Pt5Ge (Cmmm)

Pt5Ge was built from Ni5Ge (Cmmm) by replacing Ni by Pt.

How was it computed?
PBEsol: plane-wave DFT (Quantum ESPRESSO), gave the structure
PET-OMat-S: machine-learned potential, relaxed for itself

Computing times, on virtual CPUs of a shared Intel Xeon server
Method | k-points | One run
PBEsol (Quantum ESPRESSO) | 10×10×10 | 2.5 min on 8 CPUs
r2SCAN (VASP) | 10×10×10 | not given
PET-OMat-S | n/a | under 1 s on 1 CPU
One run is the wall time to compute the 6-atom cell from scratch, at fixed geometry with those k-points, plus any analysis of its bands, orbitals and charges, which differs between methods.

A machine-learned potential finds that this structure, once disturbed, distorts and gains at least 29 meV per atom. The density of states is a broadened average over interpolated bands, and can be 20% or more from the value at the Fermi level itself.

What does the calculation predict?
Property | PBEsol | PET-OMat-S
Formation energy (eV/atom) | −0.151 | −0.145
Volume per atom (Å³) | 14.93 | 15.61
Bulk modulus (GPa) | n/a | 210
Density of states at E_F (states/eV per atom) | 0.90 | n/a

It has no band gap in PBEsol, and the states at the Fermi level are mainly Pt d.

What is known of its stability?
At 0 K, PET-OMat-S finds it unstable, with imaginary vibration in a supercell of 48 atoms (down to 48i cm⁻¹).

Where are the atoms?
The crystal is orthorhombic (Cmmm). Its primitive cell in fractional coordinates:
a, b, c = 6.11, 6.11, 3.945 Å; α, β, γ = 90°, 90°, 142.55°
Pt 0 0 0
Pt 0.6661 0.3339 0
Pt 0.3339 0.6661 0
Pt 0.8402 0.1598 0.5
Pt 0.1598 0.8402 0.5
Ge 0.5 0.5 0.5